Relaxed structures: MoSeTe

In MoSeTe, every Mo atom was replaced by V, Hf, W or Re. Each began in the structure of MoSeTe, and the atoms and the lattice relaxed within its symmetry.

VSeTe (P-3m1), spin-polarized, relaxed in PBE+D3(BJ) (VASP):
{"group": "P-3m1", "cell": {"a": 3.415, "c": 12.914}, "sites": [["Se", "2d", "1/3", "2/3", 0.6141], ["Te", "2d", "1/3", "2/3", 0.8723], ["V", "2d", "1/3", "2/3", 0.2703]]}

ReSeTe (P-3m1), unstable to distortion according to a learned potential, relaxed in PBE+D3(BJ) (VASP) (doubtful):
{"group": "P-3m1", "cell": {"a": 3.318, "c": 13.405}, "sites": [["Re", "2d", "1/3", "2/3", 0.2692], ["Se", "2d", "1/3", "2/3", 0.6117], ["Te", "2d", "1/3", "2/3", 0.8789]]}

HfSeTe (P-3m1), held on the lattice of MoSeTe, relaxed in PBE+D3(BJ) (VASP):
{"group": "P-3m1", "cell": {"a": 3.387, "c": 13.233}, "sites": [["Hf", "2d", "1/3", "2/3", 0.273], ["Se", "2d", "1/3", "2/3", 0.5997], ["Te", "2d", "1/3", "2/3", 0.8888]]}
